Crystal record: Cd2ZnSeSTe (C2)

Cd2ZnSeSTe was modelled from Cd2ZnS2Te (Imm2; itself made from CdS by substitution) by replacing 50% of the S by Se in an ordered pattern.

Method
We optimised the atoms and lattice with plane-wave HSE06 in our DFT code, keeping the symmetry. We then ran G0W0@PBEsol (VASP) on the result. For comparison we relaxed it with r2SCAN (our DFT code).

Computing times, on virtual CPUs of a shared AMD EPYC server
Method | k-points | One run
HSE06 (our DFT code) | 3×3×3 | 3.1 min on 2 CPUs
r2SCAN (our DFT code) | 4×5×5 | 2.3 min on 2 CPUs
r2SCAN+D4 (our DFT code) | 4×5×5 | 2.3 min on 1 CPU
TASK (VASP) | 4×5×5 | not given
B1WC (VASP) | 3×3×3 | not given
G0W0@PBEsol (VASP) | 2×2×2 | not given
One run is the wall time to compute the 12-atom cell from scratch, at fixed geometry with those k-points, plus any analysis of its bands, orbitals and charges, which differs between methods. Semilocal runs correct the energies, forces and stresses of HSE06 (our DFT code) for a coarse k-mesh, and a single run's time leaves them out.

The G0W0@PBEsol gap is rough, as its basis and k-mesh aren't fully converged. Spin-orbit coupling is left out of the properties listed below, though the crystal holds Te. The formation energy's elemental references include the S8 molecule. The HSE06 k-mesh is coarse, which can put its gap about 0.05 eV off.

Structure
The crystal is monoclinic (C2). Its primitive cell in extended XYZ format, in Å:
12
Lattice="-4.2519 4.2993 0 -4.2517 -4.2991 0 2.1258 2.1496 9.0948" pbc="T T T"
Se -4.252 2.15 4.48
Se -2.126 0 1.439
S -4.252 -2.15 4.431
S -6.378 0 1.475
Zn -4.157 4.286 0.188
Zn -4.347 0.014 0.188
Cd -0.016 0.087 5.939
Cd -4.236 -0.087 5.939
Cd -2.088 2.185 2.944
Cd -2.164 -2.184 2.944
Te -2.126 4.299 7.739
Te -2.126 0 7.769

Properties
Property | Method and value
Band gap (eV) | HSE06 gives 1.42, G0W0@PBEsol gives 1.15, r2SCAN gives 0.99
Formation energy (eV/atom) | HSE06 gives −0.713, r2SCAN gives −0.706
Volume per atom (Å³) | HSE06 gives 27.71, r2SCAN gives 27.48
Harmonic-mean electron mass (m_e) | r2SCAN gives 0.115

In HSE06 the gap is direct in this ordered cell. WC in the program GPAW disagrees on the band gap, giving 0.39 eV. Local-orbital PBEsol in the program GPAW disagrees on the band gap, giving 0.45 eV.

Stability
At 0 K, HSE06 finds no imaginary vibration at the zone centre.